Relaxed structures: ZnSe

Films of ZnSe with (110) faces were cut to different thicknesses. Each has the bulk's composition, and bare surfaces. The in-plane lattice was held at the bulk's, and all atoms relaxed.

The (110) surface of ZnSe (F-43m), 11.9 Å film, relaxed in PBEsol (VASP):
12
Lattice="5.6381 0 0 0 3.9867 0 0 0 22.9534" pbc="T T F"
Se 1.382 0 6.312
Zn 2.49 1.993 6.997
Zn 0.104 0 8.37
Se 4.325 1.993 8.528
Se 1.481 0 10.432
Zn 2.903 1.993 10.534
Zn 0.084 0 12.419
Se 4.3 1.993 12.521
Se 1.506 0 14.425
Zn 2.923 1.993 14.584
Zn 5.309 0 15.957
Se 4.201 1.993 16.642
